Relaxed structures: CdTe

In CdTe, one Cd atom in 18 was replaced by Al or In. All runs used one cell of 36 atoms, in which the atoms and the lattice relaxed.

Al substituting for Cd in CdTe (P63mc), 1 in 18, relaxed in PBE (VASP):
{"group": "R3m", "cell": {"a": 14.082, "c": 22.812}, "sites": [["Al", "3a", 0, 0, 0.9437], ["Cd", "3a", 0, 0, 0.2772], ["Cd", "3a", 0, 0, 0.6096], ["Cd", "9b", 0.1096, 0.2192, 0.7791], ["Cd", "9b", 0.1098, 0.5549, 0.7757], ["Cd", "9b", 0.1109, 0.2218, 0.444], ["Cd", "18c", 0.0013, 0.3343, 0.2778], ["Te", "3a", 0, 0, 0.0627], ["Te", "3a", 0, 0, 0.4028], ["Te", "3a", 0, 0, 0.7358], ["Te", "9b", 0.1055, 0.211, 0.9071], ["Te", "9b", 0.1106, 0.2213, 0.2353], ["Te", "9b", 0.111, 0.5555, 0.2364], ["Te", "18c", 0.0005, 0.3319, 0.7372]]}

In substituting for Cd in CdTe (P63mc), 1 in 18, spin-polarized, relaxed in PBE (VASP):
{"group": "R3m", "cell": {"a": 14.107, "c": 22.979}, "sites": [["Cd", "3a", 0, 0, 0.6117], ["Cd", "3a", 0, 0, 0.9452], ["Cd", "9b", 0.1092, 0.5546, 0.1107], ["Cd", "9b", 0.1104, 0.5552, 0.7769], ["Cd", "9b", 0.1109, 0.2218, 0.7781], ["Cd", "18c", 0.0034, 0.3343, 0.6115], ["In", "3a", 0, 0, 0.2758], ["Te", "3a", 0, 0, 0.0705], ["Te", "3a", 0, 0, 0.4046], ["Te", "3a", 0, 0, 0.7366], ["Te", "9b", 0.104, 0.552, 0.9027], ["Te", "9b", 0.1106, 0.2212, 0.5692], ["Te", "9b", 0.1109, 0.2218, 0.9034], ["Te", "18c", 0.0001, 0.3339, 0.4031]]}
